Relaxed structures: MnNi2Si

The outermost plane of Mn on both faces of a (110) film of MnNi2Si was replaced by Be, V or Fe. The film has 16 atoms in its cell. They relaxed, at the in-plane lattice that an earlier step gave it.

A (110) film of MnNi2Si, about 8 Å thick, spin-polarized, relaxed in PBE (VASP):
16
Lattice="4.0274 0 0 0 5.6955 0 0 0 19.0412" pbc="T T F"
Mn 2.014 2.848 6.283
Si 2.014 0 6.549
Ni 0 1.345 6.607
Ni 0 4.35 6.607
Ni 2.014 1.472 8.459
Si 0 2.848 8.489
Ni 2.014 4.224 8.459
Mn 0 0 8.58
Mn 2.014 2.848 10.461
Si 2.014 0 10.552
Ni 0 1.376 10.582
Ni 0 4.319 10.582
Ni 2.014 1.502 12.434
Ni 2.014 4.193 12.434
Si 0 2.848 12.493
Mn 0 0 12.759

A (110) film of MnNi2Si, about 8 Å thick, with Be for the outermost Mn, spin-polarized, relaxed in PBE (VASP):
16
Lattice="4.0274 0 0 0 5.6955 0 0 0 19.476" pbc="T T F"
Si 2.014 0 6.807
Ni 0 1.441 6.832
Ni 0 4.255 6.832
Be 2.014 2.848 6.871
Mn 0 0 8.748
Ni 2.014 1.488 8.69
Si 0 2.848 8.72
Ni 2.014 4.207 8.69
Mn 2.014 2.848 10.728
Si 2.014 0 10.756
Ni 0 1.359 10.786
Ni 0 4.336 10.786
Be 0 0 12.605
Ni 2.014 1.407 12.644
Ni 2.014 4.288 12.644
Si 0 2.848 12.669

A (110) film of MnNi2Si, about 8 Å thick, with V for the outermost Mn, spin-polarized, relaxed in PBE (VASP):
16
Lattice="4.0274 0 0 0 5.6955 0 0 0 19.476" pbc="T T F"
V 2.014 2.848 6.626
Si 2.014 0 6.756
Ni 0 1.436 6.771
Ni 0 4.26 6.771
Mn 0 0 8.725
Ni 2.014 1.482 8.719
Si 0 2.848 8.704
Ni 2.014 4.214 8.719
Si 2.014 0 10.772
Ni 0 1.366 10.757
Mn 2.014 2.848 10.751
Ni 0 4.33 10.757
Ni 2.014 1.412 12.705
Si 0 2.848 12.72
Ni 2.014 4.284 12.705
V 0 0 12.85

A (110) film of MnNi2Si, about 8 Å thick, with Fe for the outermost Mn, spin-polarized, relaxed in PBE (VASP):
16
Lattice="4.0274 0 0 0 5.6955 0 0 0 19.476" pbc="T T F"
Fe 2.014 2.848 6.567
Si 2.014 0 6.753
Ni 0 1.392 6.82
Ni 0 4.304 6.82
Ni 2.014 1.487 8.642
Ni 2.014 4.209 8.642
Mn 0 0 8.793
Si 0 2.848 8.752
Si 2.014 0 10.724
Mn 2.014 2.848 10.683
Ni 0 1.361 10.834
Ni 0 4.335 10.834
Ni 2.014 1.456 12.656
Si 0 2.848 12.723
Ni 2.014 4.24 12.656
Fe 0 0 12.909
